Relaxed structures: Y2Cu2Ge

In Y2Cu2Ge, a fraction x of the Ge atoms was replaced by In. Every composition used one cell of 15 atoms with 3 of these sites, and the atoms and the lattice relaxed.

Y2Cu2Ge (C2/m), relaxed in r2SCAN (VASP):
{"group": "C2/m", "cell": {"a": 4.138, "b": 13.184, "c": 3.6, "beta": 90.14}, "sites": [["Cu", "4h", 0, 0.3009, 0.5], ["Ge", "2d", 0, 0.5, 0.5], ["Y", "4g", 0, 0.1245, 0]]}

Y2Cu2Ge (started in C2/m), relaxed in PBEsol (Quantum ESPRESSO):
{"group": "Cmmm", "cell": {"a": 4.12, "b": 13.088, "c": 3.512}, "sites": [["Cu", "4j", 0, 0.3014, 0.5], ["Ge", "2c", 0, 0.5, 0.5], ["Y", "4i", 0, 0.1244, 0]]}

Y6Cu6InGe2 (C2/m), relaxed in PBEsol (Quantum ESPRESSO):
{"group": "C2/m", "cell": {"a": 8.177, "b": 13.28, "c": 5.447, "beta": 99.17}, "sites": [["Cu", "4g", 0, 0.2025, 0], ["Cu", "8j", 0.1733, 0.3014, 0.3249], ["Ge", "4i", 0.184, 0.5, 0.3129], ["In", "2a", 0, 0, 0], ["Y", "4h", 0, 0.1301, 0.5], ["Y", "8j", 0.1586, 0.3751, 0.818]]}

Y6Cu6In2Ge (C2/m), relaxed in PBEsol (Quantum ESPRESSO):
{"group": "C2/m", "cell": {"a": 8.267, "b": 13.517, "c": 5.463, "beta": 100.27}, "sites": [["Cu", "4h", 0, 0.1997, 0.5], ["Cu", "8j", 0.1607, 0.2989, 0.8413], ["Ge", "2c", 0, 0, 0.5], ["In", "4i", 0.151, 0.5, 0.8462], ["Y", "4g", 0, 0.1261, 0], ["Y", "8j", 0.1761, 0.3692, 0.3483]]}

Y2Cu2In (C2/m), relaxed in r2SCAN (VASP):
{"group": "C2/m", "cell": {"a": 4.197, "b": 13.974, "c": 3.644, "beta": 90.14}, "sites": [["Cu", "4h", 0, 0.2983, 0.5], ["In", "2d", 0, 0.5, 0.5], ["Y", "4g", 0, 0.1327, 0]]}

Y2Cu2In (C2/m), relaxed in PBEsol (Quantum ESPRESSO):
{"group": "C2/m", "cell": {"a": 4.181, "b": 13.77, "c": 3.574, "beta": 90.02}, "sites": [["Cu", "4h", 0, 0.2991, 0.5], ["In", "2d", 0, 0.5, 0.5], ["Y", "4g", 0, 0.1333, 0]]}
